Relaxed structures: KSc2F7

The amount of Ti in KSc2F7 was varied, by putting it in place of one Sc atom in cells of 40 and 20 atoms. In each cell the atoms and the lattice relaxed.

KSc2F7 (Cmmm), relaxed in HSE06 (VASP):
{"group": "Cmmm", "cell": {"a": 6.561, "b": 10.689, "c": 4.058}, "sites": [["F", "2c", 0, 0.5, 0.5], ["F", "4i", 0, 0.2992, 0], ["F", "8q", 0.1893, 0.1458, 0.5], ["K", "2a", 0, 0, 0], ["Sc", "4j", 0, 0.3076, 0.5]]}

KSc2F7 (Cmmm), relaxed in PBEsol (GPAW):
{"group": "Cmmm", "cell": {"a": 6.506, "b": 10.574, "c": 4.034}, "sites": [["F", "2c", 0, 0.5, 0.5], ["F", "4i", 0, 0.2975, 0], ["F", "8q", 0.189, 0.1445, 0.5], ["K", "2a", 0, 0, 0], ["Sc", "4j", 0, 0.3068, 0.5]]}

Ti substituting for Sc in KSc2F7 (Cmmm), 25% Ti, spin-polarized, relaxed in HSE06 (VASP):
20
Lattice="-6.537 0 0 3.2685 -5.2948 4.044 3.2685 5.2948 4.044" pbc="T T T"
Ti -3.268 -2.043 2.022
F -1.239 -1.524 2.022
F 1.239 -1.524 2.022
F -3.268 -0.081 2.022
F -1.245 1.521 2.022
F 1.245 1.521 2.022
Sc -3.268 2.027 2.022
K 3.268 -5.289 4.044
F 0 -3.186 4.048
F -3.268 -2.134 4.036
K 0 0.006 4.044
F -3.268 2.109 4.04
F 0 3.161 4.052
Sc 3.268 -2.036 6.066
F -1.234 -1.541 6.066
F 1.234 -1.541 6.066
F 3.268 0.02 6.066
F -1.207 1.581 6.066
F 1.207 1.581 6.066
Sc 3.268 2.075 6.066

Ti substituting for Sc in KSc2F7 (Cmmm), 25% Ti, spin-polarized, relaxed in PBEsol (GPAW):
20
Lattice="-6.4861 0 0 3.243 -5.2388 4.02 3.243 5.2388 4.02" pbc="T T T"
Ti -3.243 -2.028 2.01
F -1.226 -1.496 2.01
F 1.226 -1.496 2.01
F -3.243 -0.076 2.01
F -1.234 1.491 2.01
F 1.234 1.491 2.01
Sc -3.243 2.019 2.01
K 3.243 -5.234 4.021
F 0 -3.14 4.025
F -3.243 -2.121 4.012
K 0 0.005 4.019
F -3.243 2.099 4.015
F 0 3.117 4.028
Sc 3.243 -2.024 6.03
F -1.22 -1.509 6.03
F 1.22 -1.509 6.03
F 3.243 0.02 6.03
F -1.197 1.548 6.03
F 1.197 1.548 6.03
Sc 3.243 2.058 6.03

Ti substituting for Sc in KSc2F7 (Cmmm), 25% Ti, spin-polarized, relaxed in r2SCAN (VASP):
20
Lattice="-6.5211 0 0 3.2605 -5.2511 4.0379 3.2605 5.2511 4.0379" pbc="T T T"
Ti -3.261 -2.034 2.019
F -1.236 -1.494 2.019
F 1.236 -1.494 2.019
F -3.261 -0.077 2.019
F -1.241 1.491 2.019
F 1.241 1.491 2.019
Sc -3.261 2.019 2.019
K 3.261 -5.244 4.037
F 0 -3.136 4.042
F -3.261 -2.14 4.029
K 0 0.007 4.038
F -3.261 2.115 4.034
F 0 3.111 4.047
Sc 3.261 -2.03 6.057
F -1.229 -1.511 6.057
F 1.229 -1.511 6.057
F 3.261 0.02 6.057
F -1.204 1.551 6.057
F 1.204 1.551 6.057
Sc 3.261 2.066 6.057
